Relaxed structures: Zr8In2C3N3

One point defect at a time was put into Zr8In2C3N3: C vacancy (site 1 of 2); C vacancy (site 2 of 2); N vacancy (site 2 of 2). The perfect cell has 48 atoms. Its lattice was held, and the atoms relaxed.

Zr8In2C3N3 (P-3m1), relaxed in r2SCAN:
{"group": "P-3m1", "cell": {"a": 3.323, "c": 25.5}, "sites": [["C", "1a", 0, 0, 0], ["C", "2d", "1/3", "2/3", 0.8905], ["In", "2d", "1/3", "2/3", 0.2536], ["N", "1b", 0, 0, 0.5], ["N", "2d", "1/3", "2/3", 0.6017], ["Zr", "2c", 0, 0, 0.1546], ["Zr", "2c", 0, 0, 0.3507], ["Zr", "2d", "1/3", "2/3", 0.0514], ["Zr", "2d", "1/3", "2/3", 0.4477]]}

Zr8In2C3N3 (P-3m1), relaxed in PBEsol:
{"group": "P-3m1", "cell": {"a": 3.295, "c": 25.289}, "sites": [["C", "1a", 0, 0, 0], ["C", "2d", "1/3", "2/3", 0.8908], ["In", "2d", "1/3", "2/3", 0.2535], ["N", "1b", 0, 0, 0.5], ["N", "2d", "1/3", "2/3", 0.6023], ["Zr", "2c", 0, 0, 0.1546], ["Zr", "2c", 0, 0, 0.3507], ["Zr", "2d", "1/3", "2/3", 0.0514], ["Zr", "2d", "1/3", "2/3", 0.4479]]}

A neutral C vacancy (site 1 of 2) in Zr8In2C3N3 (P-3m1), 48-atom cell, relaxed in r2SCAN:
{"group": "P-31m", "cell": {"a": 5.756, "c": 25.5}, "sites": [["C", "2c", "1/3", "2/3", 0], ["C", "6k", 0, 0.3351, 0.8917], ["In", "6k", 0, 0.3316, 0.2538], ["N", "1b", 0, 0, 0.5], ["N", "2d", "1/3", "2/3", 0.5], ["N", "6k", 0, 0.3336, 0.6016], ["Zr", "2e", 0, 0, 0.1541], ["Zr", "2e", 0, 0, 0.3509], ["Zr", "4h", "1/3", "2/3", 0.1561], ["Zr", "4h", "1/3", "2/3", 0.3507], ["Zr", "6k", 0, "1/3", 0.4477], ["Zr", "6k", 0, 0.3454, 0.0539]]}

A neutral C vacancy (site 1 of 2) in Zr8In2C3N3 (P-3m1), 48-atom cell, relaxed in PBEsol:
{"group": "P-31m", "cell": {"a": 5.708, "c": 25.289}, "sites": [["C", "2c", "1/3", "2/3", 0], ["C", "6k", 0, 0.3349, 0.892], ["In", "6k", 0, 0.3319, 0.2537], ["N", "1b", 0, 0, 0.5], ["N", "2d", "1/3", "2/3", 0.5], ["N", "6k", 0, 0.3335, 0.6022], ["Zr", "2e", 0, 0, 0.1542], ["Zr", "2e", 0, 0, 0.351], ["Zr", "4h", "1/3", "2/3", 0.1559], ["Zr", "4h", "1/3", "2/3", 0.3508], ["Zr", "6k", 0, 0.3333, 0.4479], ["Zr", "6k", 0, 0.3441, 0.0537]]}

A neutral C vacancy (site 2 of 2) in Zr8In2C3N3 (P-3m1), 48-atom cell, relaxed in r2SCAN:
{"group": "P31m", "cell": {"a": 5.756, "c": 25.5}, "sites": [["C", "2b", "1/3", "2/3", 0.8911], ["C", "3c", 0, 0.3345, 0.1096], ["C", "3c", 0, 0.6656, 0.9997], ["In", "1a", 0, 0, 0.254], ["In", "2b", "1/3", "2/3", 0.2538], ["In", "3c", 0, 0.3357, 0.7459], ["N", "1a", 0, 0, 0.6014], ["N", "2b", "1/3", "2/3", 0.6013], ["N", "3c", 0, 0.3333, 0.3983], ["N", "3c", 0, 0.6667, 0.4998], ["Zr", "1a", 0, 0, 0.0517], ["Zr", "1a", 0, 0, 0.4475], ["Zr", "2b", "1/3", "2/3", 0.0531], ["Zr", "2b", "1/3", "2/3", 0.4476], ["Zr", "3c", 0, 0.3331, 0.552], ["Zr", "3c", 0, 0.3474, 0.9498], ["Zr", "3c", 0, 0.6597, 0.8435], ["Zr", "3c", 0, 0.6666, 0.3507], ["Zr", "3c", 0, 0.6669, 0.649], ["Zr", "3c", 0, 0.668, 0.1553]]}

A neutral C vacancy (site 2 of 2) in Zr8In2C3N3 (P-3m1), 48-atom cell, relaxed in PBEsol:
{"group": "P31m", "cell": {"a": 5.708, "c": 25.289}, "sites": [["C", "2b", "1/3", "2/3", 0.8912], ["C", "3c", 0, 0.3345, 0.1093], ["C", "3c", 0, 0.6656, 0.9996], ["In", "1a", 0, 0, 0.2539], ["In", "2b", "1/3", "2/3", 0.2537], ["In", "3c", 0, 0.3352, 0.7461], ["N", "1a", 0, 0, 0.602], ["N", "2b", "1/3", "2/3", 0.6019], ["N", "3c", 0, 0.3333, 0.3978], ["N", "3c", 0, 0.6666, 0.4999], ["Zr", "1a", 0, 0, 0.0518], ["Zr", "1a", 0, 0, 0.4478], ["Zr", "2b", "1/3", "2/3", 0.053], ["Zr", "2b", "1/3", "2/3", 0.4478], ["Zr", "3c", 0, 0.3332, 0.5519], ["Zr", "3c", 0, 0.3465, 0.9496], ["Zr", "3c", 0, 0.6609, 0.8436], ["Zr", "3c", 0, 0.6667, 0.3508], ["Zr", "3c", 0, 0.6669, 0.649], ["Zr", "3c", 0, 0.6678, 0.1552]]}

A neutral N vacancy (site 2 of 2) in Zr8In2C3N3 (P-3m1), 48-atom cell, relaxed in r2SCAN:
{"group": "P31m", "cell": {"a": 5.756, "c": 25.5}, "sites": [["C", "1a", 0, 0, 0.8907], ["C", "2b", "1/3", "2/3", 0.891], ["C", "3c", 0, 0.3333, 0.1097], ["C", "3c", 0, 0.6668, 0.0003], ["In", "1a", 0, 0, 0.2537], ["In", "2b", "1/3", "2/3", 0.2534], ["In", "3c", 0, 0.3334, 0.747], ["N", "2b", "1/3", "2/3", 0.6014], ["N", "3c", 0, 0.3306, 0.3974], ["N", "3c", 0, 0.6693, 0.4992], ["Zr", "1a", 0, 0, 0.0517], ["Zr", "1a", 0, 0, 0.4483], ["Zr", "2b", "1/3", "2/3", 0.0518], ["Zr", "2b", "1/3", "2/3", 0.4477], ["Zr", "3c", 0, 0.3336, 0.9491], ["Zr", "3c", 0, 0.3465, 0.5504], ["Zr", "3c", 0, 0.6526, 0.6501], ["Zr", "3c", 0, 0.6656, 0.3502], ["Zr", "3c", 0, 0.6664, 0.8459], ["Zr", "3c", 0, 0.667, 0.1548]]}

A neutral N vacancy (site 2 of 2) in Zr8In2C3N3 (P-3m1), 48-atom cell, relaxed in PBEsol:
{"group": "P31m", "cell": {"a": 5.708, "c": 25.289}, "sites": [["C", "1a", 0, 0, 0.8911], ["C", "2b", "1/3", "2/3", 0.8913], ["C", "3c", 0, 0.3333, 0.1094], ["C", "3c", 0, 0.6668, 0.0004], ["In", "1a", 0, 0, 0.2536], ["In", "2b", "1/3", "2/3", 0.2534], ["In", "3c", 0, 0.3332, 0.7469], ["N", "2b", "1/3", "2/3", 0.6017], ["N", "3c", 0, 0.3308, 0.3969], ["N", "3c", 0, 0.6692, 0.4995], ["Zr", "1a", 0, 0, 0.0517], ["Zr", "1a", 0, 0, 0.4487], ["Zr", "2b", "1/3", "2/3", 0.0518], ["Zr", "2b", "1/3", "2/3", 0.4478], ["Zr", "3c", 0, 0.3335, 0.949], ["Zr", "3c", 0, 0.3476, 0.55], ["Zr", "3c", 0, 0.6538, 0.6501], ["Zr", "3c", 0, 0.6659, 0.3505], ["Zr", "3c", 0, 0.6665, 0.8459], ["Zr", "3c", 0, 0.6669, 0.1549]]}
